Sc2Rh4GaAl (P4/mmm)

Sc2Rh4GaAl was derived from Sc2Rh4InAl (P4/mmm) by replacing In by Tl, then replacing Tl by Ga.

Method
The geometry is from r2SCAN (our DFT code, 500 eV cutoff) under symmetry constraints. Values from the hybrid HSE06 (our DFT code), PBEsol (our DFT code) and the machine-learned potential MACE-MPA-0 follow a separate relaxation.

Computing times, on virtual CPUs of a shared AMD EPYC server
Method | k-points | One run
r2SCAN (our DFT code) | 8×8×6 | 64 s on 1 CPU
PBEsol (our DFT code) | 8×8×6 | 55 s on 1 CPU
rSCAN (VASP) | 8×8×6 | not given
HSE06 (our DFT code) | 7×7×5 | 86 s on 4 CPUs
MACE-MPA-0 | n/a | under 1 s on 1 CPU
PBEsol+DMFT (w2dynamics) | 10×10×6 | not given
One run is the wall time to compute the 8-atom cell from scratch, at fixed geometry with those k-points, plus any analysis of its bands, orbitals and charges, which differs between methods. DMFT's k-points and times are for primitive cells, which can have fewer atoms, and one run covers its bands and all the iterations of its loop.

HSE06 tends to make a metal's bands too wide and its moments too large, so a GGA is often nearer to measurement. The density of states is a broadened average over interpolated bands, and can be 20% or more from the value at the Fermi level itself.

Structure
Tetragonal, P4/mmm (No. 123), with a = 4.372 Å, c = 6.186 Å
Al 1c (1/2, 1/2, 0)
Sc 1a (0, 0, 0), 1d (1/2, 1/2, 1/2)
Rh 4i (0, 1/2, 0.248)
Ga 1b (0, 0, 1/2)

Stability
At 0 K, PBEsol finds no imaginary vibration at the zone centre.

Properties
Property | r2SCAN | HSE06 | PBEsol | MACE-MPA-0
Formation energy (eV/atom) | −1.110 | −1.301 | −1.036 | −1.033
Volume per atom (Å³) | 14.78 | 14.71 | 14.54 | 15.12
Bulk modulus (GPa) | 180 | n/a | 183 | 173
Density of states at E_F (states/eV per atom) | 0.12 | 0.09 | 0.13 | n/a
Shear modulus (GPa) | 93 | n/a | 92 | 78
Debye temperature from elasticity (K) | 451 | n/a | 447 | 415
Highest phonon at Γ (cm⁻¹) | n/a | 374 | 365 | 326

It has no band gap in r2SCAN, and the states at the Fermi level are mainly Rh d and Sc d. It has none in HSE06 either. Dynamical mean-field theory (PBEsol+DMFT in w2dynamics; U = 4.5 eV and J = 0.67 eV on Rh d) describes the paramagnet at 600 K. Such results depend on U and J. The paramagnet is a Fermi liquid. It has a mass enhancement of 1.0 and no large unscreened d moment.